Relaxed structures: PbZnSe2

In PbZnSe2, every Pb atom was replaced by Cd, Sn or Hg. Each began in the structure of PbZnSe2, and the atoms and the lattice relaxed within its symmetry.

CdZnSe2 (R-3m), unstable to distortion according to a learned potential, relaxed in PBEsol:
{"group": "R-3m", "cell": {"a": 3.842, "c": 19.002}, "sites": [["Cd", "3a", 0, 0, 0], ["Se", "6c", 0, 0, 0.2433], ["Zn", "3b", 0, 0, 0.5]]}

SnZnSe2 (R-3m), unstable to distortion according to a learned potential, relaxed in PBEsol:
{"group": "R-3m", "cell": {"a": 3.965, "c": 19.495}, "sites": [["Se", "6c", 0, 0, 0.2383], ["Sn", "3a", 0, 0, 0], ["Zn", "3b", 0, 0, 0.5]]}

HgZnSe2 (R-3m), unstable to distortion according to a learned potential, relaxed in PBEsol:
{"group": "R-3m", "cell": {"a": 3.86, "c": 19.098}, "sites": [["Hg", "3a", 0, 0, 0], ["Se", "6c", 0, 0, 0.2411], ["Zn", "3b", 0, 0, 0.5]]}

HgZnSe2 (R-3m), held on the lattice of PbZnSe2, relaxed in PBEsol:
{"group": "R-3m", "cell": {"a": 3.986, "c": 20.017}, "sites": [["Hg", "3a", 0, 0, 0], ["Se", "6c", 0, 0, 0.2408], ["Zn", "3b", 0, 0, 0.5]]}
